Relaxed structures: Sn2S3Se

In Sn2S3Se, one S atom in 12 (site 3 of 3) was replaced by Cl or As. All runs used one cell of 24 atoms, in which the atoms and the lattice relaxed.

Cl substituting for S (site 3 of 3) in Sn2S3Se (P3m1), 1 in 12, relaxed in PBE+D3(BJ) (VASP):
{"group": "P3m1", "cell": {"a": 7.464, "c": 11.712}, "sites": [["Cl", "1a", 0, 0, 0.4907], ["S", "1b", "1/3", "2/3", 0.7583], ["S", "1c", "2/3", "1/3", 0.2571], ["S", "3d", 0.0039, 0.5019, 0.4972], ["S", "3d", 0.1673, 0.3346, 0.2559], ["S", "3d", 0.3306, 0.1653, 0.7455], ["Se", "1a", 0, 0, 0.9926], ["Se", "3d", 0.5009, 0.0017, 0.9921], ["Sn", "1b", "1/3", "2/3", 0.1297], ["Sn", "1c", "2/3", "1/3", 0.6186], ["Sn", "3d", 0.1734, 0.3468, 0.6289], ["Sn", "3d", 0.3331, 0.1665, 0.1315]]}
